Trigonal Ga6NAs5 from first principles

This crystal was built from Ga6PAs5 (P3m1; itself made from GaAs by substitution) by replacing P by N.

PBEsol: plane-wave DFT (VASP), gave the structure
MACE-MPA-0+D3(BJ): machine-learned potential, relaxed for itself

Computing times, on virtual CPUs of a shared server
Method | k-points | Work | Runs | Total CPU time
PBEsol (VASP) | 7×7×1 | 3 cells of 12 atoms, relaxed | 26 | 28 min
MACE-MPA-0+D3(BJ) | n/a | 3 cells of 12 atoms, relaxed, some with phonons and elastic constants | 184 | 1.9 min
This crystal was computed as one of a series. A total includes any relaxation, mostly from another method's geometry, and further runs for band edges, spin states, other properties or references, whose cells and meshes can differ.

A machine-learned potential finds that this structure, once disturbed, distorts and gains at least 56 meV per atom.

The crystal is trigonal (P3m1). Its primitive cell in POSCAR format:
Ga6NAs5
1.0
1.9394 -3.3591 0
1.9394 3.3591 0
0 0 19.1194
N Ga As
1 6 5
Direct
0 0 0.2899
0.3333 0.6667 0.3141
0 0 0.1882
0.3333 0.6667 0.6629
0 0 0.4883
0.3333 0.6667 0.0119
0 0 0.8374
0.3333 0.6667 0.1394
0.3333 0.6667 0.4429
0 0 0.6166
0.3333 0.6667 0.791
0 0 0.9653

Property | PBEsol | MACE-MPA-0+D3(BJ)
Formation energy (eV/atom) | −0.183 | −0.213
Volume per atom (Å³) | 20.76 | 20.96
Bulk modulus (GPa) | n/a | 76

It has no band gap in PBEsol.

At 0 K, MACE-MPA-0+D3(BJ) finds it unstable, with imaginary vibration in a supercell of 48 atoms (down to 52i cm⁻¹).